Relaxed structures: WMo3S8

In WMo3S8, one S atom in 16 (site 3 of 4) was replaced by P, As or Se. All runs used one cell of 24 atoms, in which the atoms and the lattice relaxed.

P substituting for S (site 3 of 4) in WMo3S8 (Pmm2), 1 in 16, relaxed in PBE+D3(BJ):
24
Lattice="-6.3253 0 0 3.1626 0 5.4752 0 11.8894 0" pbc="T T T"
Mo -3.163 0.03 0.914
Mo 0 0.038 0.915
S -3.163 4.355 0.9
S 0 4.358 0.913
S -3.163 7.477 0.917
S 0 7.471 0.913
S -4.74 1.584 1.827
S -1.585 1.584 1.827
Mo -4.743 5.91 1.826
Mo -1.582 5.91 1.826
S -4.757 10.356 1.817
S -1.568 10.356 1.817
W -1.578 0.03 3.647
W 1.578 0.03 3.647
S -1.585 7.477 3.648
S 1.585 7.477 3.648
S -1.57 4.356 3.657
S 1.57 4.356 3.657
S -3.163 1.582 4.556
P 0 1.612 4.566
Mo -3.163 5.91 4.562
Mo 0 5.924 4.563
S -3.163 10.358 4.577
S 0 10.355 4.563

As substituting for S (site 3 of 4) in WMo3S8 (Pmm2), 1 in 16, relaxed in PBE+D3(BJ):
24
Lattice="-6.3363 0 0 3.1681 0.0007 5.4844 0 11.9328 0.0015" pbc="T T T"
Mo -3.168 0.003 0.928
Mo 0 0.013 0.916
S -3.168 4.392 0.908
S 0 4.39 0.916
S -3.168 7.51 0.919
S 0 7.504 0.916
S -4.75 1.557 1.829
S -1.586 1.557 1.829
Mo -4.752 5.945 1.83
Mo -1.584 5.945 1.83
S -4.766 10.374 1.821
S -1.57 10.374 1.821
W -1.592 0.002 3.645
W 1.592 0.002 3.645
S -1.577 4.393 3.662
S 1.577 4.393 3.662
S -1.587 7.51 3.656
S 1.587 7.51 3.656
S -3.168 1.554 4.564
As 0 1.735 4.574
Mo -3.168 5.945 4.571
Mo 0 5.956 4.572
S -3.168 10.376 4.586
S 0 10.4 4.572

Se substituting for S (site 3 of 4) in WMo3S8 (Pmm2), 1 in 16, relaxed in PBE+D3(BJ):
24
Lattice="-6.3172 0 0 3.1586 0.0006 5.4704 0 12.1583 0.0014" pbc="T T T"
S -3.159 4.529 0.917
S 0 4.526 0.913
S -3.159 7.654 0.911
S 0 7.655 0.912
Mo -3.159 12.133 0.931
Mo 0 12.133 0.918
S -4.738 1.543 1.824
S -1.579 1.543 1.824
Mo -4.739 6.092 1.823
Mo -1.578 6.092 1.823
S -4.74 10.561 1.823
S -1.577 10.561 1.823
S -1.583 4.53 3.645
S 1.583 4.53 3.645
S -1.578 7.654 3.648
S 1.578 7.654 3.648
W -1.59 12.131 3.636
W 1.59 12.131 3.636
S -3.159 1.541 4.558
Se 0 1.704 4.563
Mo -3.159 6.092 4.56
Mo 0 6.089 4.559
S -3.159 10.561 4.562
S 0 10.587 4.56
